MoIrGe (P4/nmm)

This crystal was modelled from RuPdGe (P4/nmm; itself made from PdNiGe by substitution) by replacing Pd by Ir, then replacing Ru by Mo.

Method
Structure relaxed by PBEsol in the program VASP.

Computing times, on virtual CPUs of a shared server
Method | k-points | One run
PBEsol (VASP) | 11×11×7 | 2.7 min on 1 CPU
One run is the wall time to compute the 6-atom cell from scratch, at fixed geometry with those k-points, plus any analysis of its bands, orbitals and charges, which differs between methods.

A machine-learned potential finds that this structure, once disturbed, distorts and gains at least 73 meV per atom. The density of states is a broadened average over interpolated bands, and can be 20% or more from the value at the Fermi level itself.

Structure
The crystal is tetragonal, P4/nmm (No. 129, origin choice 1), with a = 3.745 Å, c = 6.590 Å. Its sites are Ge 2c (1/2, 0, 0.319); Mo 2a (0, 0, 0); Ir 2c (0, 1/2, 0.298).

Properties
Formation energy (eV/atom): PBEsol gives −0.066
Volume per atom (Å³): PBEsol gives 15.40
Density of states at E_F (states/eV per atom): PBEsol gives 0.84

It has no band gap in PBEsol, and the states at the Fermi level are mainly Mo d and Ir d. The machine-learned potential SevenNet-l3i5 has no result, as it relaxes the crystal to another structure.